Relaxed structures: ZrTiVSe6

In ZrTiVSe6, every Se atom was replaced by S or Te. Each began in the structure of ZrTiVSe6, and the atoms and the lattice relaxed within its symmetry.

ZrTiVS6 (Cm), spin-polarized, relaxed in rVV10:
{"group": "Cm", "cell": {"a": 12.998, "b": 3.489, "c": 8.325, "beta": 105.83}, "sites": [["S", "2a", 0.0284, 0.5, 0.8173], ["S", "2a", 0.1454, 0, 0.5449], ["S", "2a", 0.1904, 0, 0.1227], ["S", "2a", 0.3082, 0.5, 0.8621], ["S", "2a", 0.3693, 0.5, 0.4824], ["S", "2a", 0.4646, 0, 0.1822], ["Ti", "2a", 0.3399, 0, 0.6686], ["V", "2a", 0.4897, 0.5, 0.9924], ["Zr", "2a", 0.164, 0.5, 0.3274]]}

ZrTiVS6 (Cm), spin-polarized, relaxed in HSE06+D3(BJ):
{"group": "Cm", "cell": {"a": 12.485, "b": 3.468, "c": 8.079, "beta": 105.23}, "sites": [["S", "2a", 0.0301, 0.5, 0.8145], ["S", "2a", 0.143, 0, 0.5479], ["S", "2a", 0.1889, 0, 0.1211], ["S", "2a", 0.3084, 0.5, 0.8615], ["S", "2a", 0.3704, 0.5, 0.4791], ["S", "2a", 0.4615, 0, 0.1803], ["Ti", "2a", 0.343, 0, 0.6685], ["V", "2a", 0.4929, 0.5, 0.995], ["Zr", "2a", 0.1618, 0.5, 0.3321]]}

ZrTiVTe6 (Cm), spin-polarized, not the ground state, relaxed in r2SCAN+D3(BJ):
{"group": "Cm", "cell": {"a": 17.563, "b": 3.795, "c": 8.21, "beta": 109.26}, "sites": [["Te", "2a", 0.0008, 0.5, 0.7574], ["Te", "2a", 0.1671, 0, 0.0699], ["Te", "2a", 0.1685, 0, 0.5937], ["Te", "2a", 0.334, 0.5, 0.9143], ["Te", "2a", 0.3384, 0.5, 0.4282], ["Te", "2a", 0.492, 0, 0.2383], ["Ti", "2a", 0.3369, 0, 0.6736], ["V", "2a", 0.4997, 0.5, 0.9994], ["Zr", "2a", 0.1626, 0.5, 0.3253]]}

ZrTiVTe6 (Cm), spin-polarized, not the ground state, relaxed in rVV10:
{"group": "Cm", "cell": {"a": 17.653, "b": 3.834, "c": 8.263, "beta": 108.77}, "sites": [["Te", "2a", 0.0018, 0.5, 0.7573], ["Te", "2a", 0.1668, 0, 0.0674], ["Te", "2a", 0.1674, 0, 0.5956], ["Te", "2a", 0.334, 0.5, 0.9167], ["Te", "2a", 0.3392, 0.5, 0.4255], ["Te", "2a", 0.4913, 0, 0.2386], ["Ti", "2a", 0.3369, 0, 0.6728], ["V", "2a", 0.4996, 0.5, 0.9995], ["Zr", "2a", 0.1629, 0.5, 0.3266]]}

ZrTiVTe6 (Cm), spin-polarized, not the ground state, relaxed in HSE06+D3(BJ):
{"group": "Cm", "cell": {"a": 16.955, "b": 3.726, "c": 7.909, "beta": 108.48}, "sites": [["Te", "2a", 0.0031, 0.5, 0.751], ["Te", "2a", 0.1656, 0, 0.5998], ["Te", "2a", 0.1712, 0, 0.0651], ["Te", "2a", 0.3311, 0.5, 0.9189], ["Te", "2a", 0.341, 0.5, 0.4219], ["Te", "2a", 0.489, 0, 0.2457], ["Ti", "2a", 0.3365, 0, 0.6719], ["V", "2a", 0.0004, 0, 0.0006], ["Zr", "2a", 0.162, 0.5, 0.3252]]}

ZrTiVS6 (Cm), held on the lattice of ZrTiVSe6, spin-polarized, relaxed in r2SCAN+D3(BJ):
{"group": "Cm", "cell": {"a": 16.159, "b": 3.577, "c": 7.572, "beta": 107.4}, "sites": [["S", "2a", 0.0014, 0.5, 0.7794], ["S", "2a", 0.0044, 0.5, 0.214], ["S", "2a", 0.1582, 0, 0.1039], ["S", "2a", 0.1638, 0, 0.5572], ["S", "2a", 0.3174, 0.5, 0.4172], ["S", "2a", 0.3459, 0.5, 0.9121], ["Ti", "2a", 0.1586, 0.5, 0.3413], ["V", "2a", 0.0119, 0, 0.0028], ["Zr", "2a", 0.3385, 0, 0.672]]}

ZrTiVS6 (Cm), held on the lattice of ZrTiVSe6, spin-polarized, relaxed in rVV10:
{"group": "Cm", "cell": {"a": 16.13, "b": 3.613, "c": 7.685, "beta": 107.0}, "sites": [["S", "2a", 0.1612, 0, 0.0898], ["S", "2a", 0.1809, 0, 0.578], ["S", "2a", 0.3372, 0.5, 0.8978], ["S", "2a", 0.3408, 0.5, 0.4496], ["S", "2a", 0.4968, 0, 0.7929], ["S", "2a", 0.4985, 0, 0.2198], ["Ti", "2a", 0.3382, 0, 0.6571], ["V", "2a", 0.4827, 0.5, 0.9949], ["Zr", "2a", 0.1637, 0.5, 0.3202]]}

ZrTiVS6 (Cm), held on the lattice of ZrTiVSe6, spin-polarized, relaxed in HSE06+D3(BJ):
{"group": "Cm", "cell": {"a": 15.791, "b": 3.527, "c": 7.319, "beta": 106.88}, "sites": [["S", "2a", 0.0029, 0.5, 0.2268], ["S", "2a", 0.0042, 0.5, 0.7775], ["S", "2a", 0.1574, 0, 0.0991], ["S", "2a", 0.1655, 0, 0.5657], ["S", "2a", 0.3208, 0.5, 0.4075], ["S", "2a", 0.3464, 0.5, 0.9184], ["Ti", "2a", 0.1581, 0.5, 0.3371], ["V", "2a", 0.0058, 0, 0.0033], ["Zr", "2a", 0.3388, 0, 0.6645]]}
